Relaxed structures: UAgCu4

The amount of In in UAgCu4 was varied, by putting it in place of one Ag atom in cells of 48 and 24 atoms. In each cell the atoms and the lattice relaxed.

UAgCu4 (F-43m), spin-polarized, not the ground state, relaxed in PBEsol (our DFT code):
{"group": "F-43m", "cell": {"a": 7.034}, "sites": [["Ag", "4c", 0.25, 0.25, 0.25], ["Cu", "16e", 0.1238, 0.1238, 0.6238], ["U", "4a", 0, 0, 0]]}

UAgCu4 (F-43m), spin-polarized, not the ground state, relaxed in LDA (our DFT code):
{"group": "F-43m", "cell": {"a": 6.953}, "sites": [["Ag", "4c", 0.25, 0.25, 0.25], ["Cu", "16e", 0.1238, 0.1238, 0.6238], ["U", "4a", 0, 0, 0]]}

UAgCu4 (F-43m), spin-polarized, not the ground state, relaxed in r2SCAN (VASP) (doubtful):
{"group": "F-43m", "cell": {"a": 7.142}, "sites": [["Ag", "4c", 0.25, 0.25, 0.25], ["Cu", "16e", 0.1237, 0.1237, 0.6237], ["U", "4a", 0, 0, 0]]}

In substituting for Ag in UAgCu4 (F-43m), 12.5% In, spin-polarized, not the ground state, relaxed in PBEsol (our DFT code):
{"group": "F-43m", "cell": {"a": 14.111}, "sites": [["Ag", "4c", 0.25, 0.25, 0.25], ["Ag", "24f", 0, 0, 0.2493], ["Cu", "16e", 0.0633, 0.0633, 0.9367], ["Cu", "16e", 0.0636, 0.0636, 0.4364], ["Cu", "48h", 0.0623, 0.1869, 0.8131], ["Cu", "48h", 0.0638, 0.1872, 0.3128], ["In", "4d", 0.25, 0.25, 0.75], ["U", "16e", 0.1218, 0.1218, 0.6218], ["U", "16e", 0.1239, 0.1239, 0.1239]]}

In substituting for Ag in UAgCu4 (F-43m), 12.5% In, spin-polarized, not the ground state, relaxed in LDA (our DFT code):
{"group": "F-43m", "cell": {"a": 13.944}, "sites": [["Ag", "4c", 0.25, 0.25, 0.25], ["Ag", "24f", 0, 0, 0.2489], ["Cu", "16e", 0.0631, 0.0631, 0.9369], ["Cu", "16e", 0.0635, 0.0635, 0.4365], ["Cu", "48h", 0.0621, 0.1868, 0.8132], ["Cu", "48h", 0.0637, 0.1871, 0.3129], ["In", "4d", 0.25, 0.25, 0.75], ["U", "16e", 0.1224, 0.1224, 0.6224], ["U", "16e", 0.1249, 0.1249, 0.1249]]}

In substituting for Ag in UAgCu4 (F-43m), 25% In, spin-polarized, not the ground state, relaxed in PBEsol (our DFT code):
{"group": "P-43m", "cell": {"a": 7.073}, "sites": [["Ag", "3d", 0, 0, 0.5], ["Cu", "4e", 0.1272, 0.1272, 0.1272], ["Cu", "12i", 0.1255, 0.3741, 0.3741], ["In", "1b", 0.5, 0.5, 0.5], ["U", "4e", 0.2433, 0.2433, 0.7567]]}

In substituting for Ag in UAgCu4 (F-43m), 25% In, spin-polarized, not the ground state, relaxed in LDA (our DFT code):
{"group": "P-43m", "cell": {"a": 6.991}, "sites": [["Ag", "3d", 0, 0, 0.5], ["Cu", "4e", 0.127, 0.127, 0.127], ["Cu", "12i", 0.1253, 0.3739, 0.3739], ["In", "1b", 0.5, 0.5, 0.5], ["U", "4e", 0.2445, 0.2445, 0.7555]]}

In substituting for Ag in UAgCu4 (F-43m), 25% In, spin-polarized, not the ground state, relaxed in OFR2 (VASP):
{"group": "P-43m", "cell": {"a": 7.098}, "sites": [["Ag", "3d", 0, 0, 0.5], ["Cu", "4e", 0.1271, 0.1271, 0.1271], ["Cu", "12i", 0.1257, 0.374, 0.374], ["In", "1b", 0.5, 0.5, 0.5], ["U", "4e", 0.2429, 0.2429, 0.7571]]}

In substituting for Ag in UAgCu4 (F-43m), 25% In, spin-polarized, not the ground state, relaxed in HSE06 (our DFT code) (doubtful):
{"group": "P-43m", "cell": {"a": 7.285}, "sites": [["Ag", "3d", 0, 0, 0.5], ["Cu", "4e", 0.128, 0.128, 0.128], ["Cu", "12i", 0.1275, 0.3741, 0.3741], ["In", "1b", 0.5, 0.5, 0.5], ["U", "4e", 0.2424, 0.2424, 0.7576]]}
